Relaxed structures: SrPdTe

In SrPdTe, every Te atom was replaced by S or Se. Each began in the structure of SrPdTe, and the atoms and the lattice relaxed within its symmetry.

SrPdTe (I41md), relaxed in PBEsol (GPAW):
{"group": "I4_1md", "cell": {"a": 4.436, "c": 16.033}, "sites": [["Pd", "4a", 0, 0, 0.5787], ["Sr", "4a", 0, 0, 0.9999], ["Te", "4a", 0, 0, 0.4151]]}

SrPdTe (I41md), relaxed in vdW-DF2 (VASP):
{"group": "I4_1md", "cell": {"a": 4.574, "c": 17.28}, "sites": [["Pd", "4a", 0, 0, 0.5747], ["Sr", "4a", 0, 0, 0.0029], ["Te", "4a", 0, 0, 0.4161]]}

SrPdTe (I41md), relaxed in MS2 (VASP):
{"group": "I4_1md", "cell": {"a": 4.473, "c": 16.038}, "sites": [["Pd", "4a", 0, 0, 0.5792], ["Sr", "4a", 0, 0, 0.9995], ["Te", "4a", 0, 0, 0.415]]}

SrPdTe (I41md), relaxed in PBEsol0 (VASP):
{"group": "I4_1md", "cell": {"a": 4.43, "c": 16.064}, "sites": [["Pd", "4a", 0, 0, 0.5785], ["Sr", "4a", 0, 0, 0], ["Te", "4a", 0, 0, 0.4152]]}

SrPdS (I41md), relaxed in PBEsol (GPAW):
{"group": "I4_1md", "cell": {"a": 4.129, "c": 14.729}, "sites": [["Pd", "4a", 0, 0, 0.5807], ["S", "4a", 0, 0, 0.4154], ["Sr", "4a", 0, 0, 0.9976]]}

SrPdS (I41md), relaxed in vdW-DF2 (VASP):
{"group": "I4_1md", "cell": {"a": 4.234, "c": 16.026}, "sites": [["Pd", "4a", 0, 0, 0.578], ["S", "4a", 0, 0, 0.4212], ["Sr", "4a", 0, 0, 0.9945]]}

SrPdS (I41md), relaxed in PBEsol0 (VASP):
{"group": "I4_1md", "cell": {"a": 4.11, "c": 14.777}, "sites": [["Pd", "4a", 0, 0, 0.5804], ["S", "4a", 0, 0, 0.4159], ["Sr", "4a", 0, 0, 0.9974]]}

SrPdSe (I41md), relaxed in PBEsol (GPAW):
{"group": "I4_1md", "cell": {"a": 4.24, "c": 15.359}, "sites": [["Pd", "4a", 0, 0, 0.5794], ["Se", "4a", 0, 0, 0.4158], ["Sr", "4a", 0, 0, 0.9985]]}

SrPdSe (I41md), relaxed in vdW-DF2 (VASP):
{"group": "I4_1md", "cell": {"a": 4.363, "c": 16.642}, "sites": [["Pd", "4a", 0, 0, 0.5762], ["Se", "4a", 0, 0, 0.4192], ["Sr", "4a", 0, 0, 0.9983]]}

SrPdSe (I41md), relaxed in MS2 (VASP):
{"group": "I4_1md", "cell": {"a": 4.269, "c": 15.428}, "sites": [["Pd", "4a", 0, 0, 0.5795], ["Se", "4a", 0, 0, 0.4159], ["Sr", "4a", 0, 0, 0.9983]]}

SrPdSe (I41md), held on the lattice of SrPdTe, relaxed in r2SCAN (VASP):
{"group": "I4_1md", "cell": {"a": 4.487, "c": 16.251}, "sites": [["Pd", "4a", 0, 0, 0.5778], ["Se", "4a", 0, 0, 0.4169], ["Sr", "4a", 0, 0, 0.999]]}

SrPdSe (I41md), held on the lattice of SrPdTe, relaxed in PBEsol (GPAW):
{"group": "I4_1md", "cell": {"a": 4.436, "c": 16.027}, "sites": [["Pd", "4a", 0, 0, 0.579], ["Se", "4a", 0, 0, 0.4159], ["Sr", "4a", 0, 0, 0.9988]]}

SrPdSe (I41md), held on the lattice of SrPdTe, relaxed in vdW-DF2 (VASP):
{"group": "I4_1md", "cell": {"a": 4.574, "c": 17.288}, "sites": [["Pd", "4a", 0, 0, 0.5746], ["Se", "4a", 0, 0, 0.4215], ["Sr", "4a", 0, 0, 0.9976]]}
